Tetragonal Y6Zn2Al3In from first principles

This crystal was modelled from Y3ZnAl2 (P4/mmm) by replacing 25% of the Al by In in an ordered pattern.

How was it computed?
Structure relaxed by r2SCAN in our DFT code. Also run on that structure: LDA (VASP). Relaxed separately: PBEsol (our DFT code) and the machine-learned potential PET-OMat-S.

Computing times, on virtual CPUs of a shared AMD EPYC server
Method | k-points | One run
r2SCAN (our DFT code) | 7×7×7 | 1.7 min on 1 CPU
PBEsol (our DFT code) | 7×7×7 | 78 s on 1 CPU
LDA (VASP) | 7×7×7 | not given
PET-OMat-S | n/a | under 1 s on 1 CPU
One run is the wall time to compute the 12-atom cell from scratch, at fixed geometry with those k-points, plus any analysis of its bands, orbitals and charges, which differs between methods.

The density of states is a broadened average over interpolated bands, and can be 20% or more from the value at the Fermi level itself.

Where are the atoms?
The crystal is tetragonal, I4mm (No. 107), with a = 5.061 Å, c = 22.192 Å. Its sites are In 2a (0, 0, 0.0859); Al 2a (0, 0, 0.5856), 2a (0, 0, 0.4126), 2a (0, 0, 0.9124); Zn 2a (0, 0, 0.2524), 2a (0, 0, 0.7519); Y 4b (0, 1/2, 0.4969), 4b (0, 1/2, 0.1725), 4b (0, 1/2, 0.3302).

What is known of its stability?
At 0 K, r2SCAN finds no imaginary vibration at the zone centre. Its r2SCAN energy of mixing from Y3ZnAl2 and Y3ZnIn2 in the P4/mmm structure is +6 meV/atom.

What does the calculation predict?
Property | r2SCAN | PBEsol | PET-OMat-S | LDA
Formation energy (eV/atom) | −0.476 | −0.437 | −0.430 | n/a
Volume per atom (Å³) | 23.68 | 22.89 | 23.79 | n/a
Bulk modulus (GPa) | n/a | 68 | 61 | n/a
Density of states within 0.4 eV of E_F (states/eV per atom) | 0.50 | 0.58 | n/a | 0.61
Shear modulus (GPa) | n/a | 40 | 32 | n/a
Debye temperature from elasticity (K) | n/a | 322 | 293 | n/a

It has no band gap in r2SCAN, and the states at the Fermi level are mainly Y d.